Relaxed structures: PbF2

Films of PbF2 with (010) faces were cut to different thicknesses. Each has the bulk's composition, and bare surfaces. The in-plane lattice was held at the bulk's, and all atoms relaxed.

The (010) surface of PbF2 (Pnma), 9.6 Å film, relaxed in PBEsol (GPAW):
30
Lattice="7.6524 0 0 0 6.3945 0 0 0 20.7145" pbc="T T F"
F 0.733 0.825 6.548
F 3.093 4.022 6.548
Pb 3.143 1.512 6.575
Pb 0.684 4.709 6.575
F 5.104 0.265 6.789
F 6.375 3.463 6.789
Pb 6.865 1.592 8.3
F 1.155 3.154 8.278
Pb 4.613 4.789 8.3
F 2.671 6.351 8.278
F 4.229 2.281 8.408
F 7.25 5.479 8.408
F 4.932 0.148 10.357
F 0.546 0.876 10.357
Pb 3.029 1.517 10.357
F 6.547 3.345 10.357
F 3.28 4.073 10.357
Pb 0.797 4.715 10.357
F 4.229 2.281 12.306
F 7.25 5.479 12.306
Pb 6.865 1.592 12.415
F 1.155 3.154 12.436
Pb 4.613 4.789 12.415
F 2.671 6.351 12.436
F 5.104 0.265 13.926
F 6.375 3.463 13.926
Pb 3.143 1.512 14.14
Pb 0.684 4.709 14.14
F 0.733 0.825 14.167
F 3.093 4.022 14.167
